Computed properties of WZr2MoSe8 (Pmm2)

This crystal was built from WMo3Te8 (Pmm2; itself made from MoTe2 by substitution) by replacing Te by Se, then replacing 66.7% of the Mo by Zr in an ordered pattern.

How was it computed?
We optimised the atoms and lattice with plane-wave rev-vdW-DF2 in VASP, keeping the symmetry. We then ran r2SCAN (VASP) on the result.

Computing times, on virtual CPUs of a shared server
Method | k-points | One run
rev-vdW-DF2 (VASP) | 9×3×5 | 2.2 min on 12 CPUs
r2SCAN (VASP) | 9×3×5 | 3.8 min on 8 CPUs
One run is the wall time to compute the 12-atom cell from scratch, at fixed geometry with those k-points, plus any analysis of its bands, orbitals and charges, which differs between methods.

The density of states is a broadened average over interpolated bands, and can be 20% or more from the value at the Fermi level itself.

Where are the atoms?
The crystal is orthorhombic (Pmm2). Its primitive cell in POSCAR format:
WZr2MoSe8
1.0
0 3.4574 0
0 0 12.8678
6.0824 0 0
Zr Mo Se W
2 1 8 1
Direct
0 0 0.6751
0 0.5 0.32
0.5 0 0.1596
0 0.3736 0.6826
0.5 0.865 0.8422
0.5 0.135 0.8422
0 0.6264 0.6826
0.5 0.3636 0.1579
0 0.8728 0.3163
0 0.1272 0.3163
0.5 0.6364 0.1579
0.5 0.5 0.8472

What is known of its stability?
Its rev-vdW-DF2 energy of mixing from WMo3Se8 and WZr3Se8 in the Pmm2 structure is +50 meV/atom.

What does the calculation predict?
Method | Formation energy (eV/atom) | Volume per atom (Å³) | Density of states within 0.4 eV of E_F (states/eV per atom)
rev-vdW-DF2 | −0.825 | 22.55 | 0.58
r2SCAN | n/a | n/a | 0.49

It has no band gap in rev-vdW-DF2, and the states at the Fermi level are mainly Se p, Mo d and W d.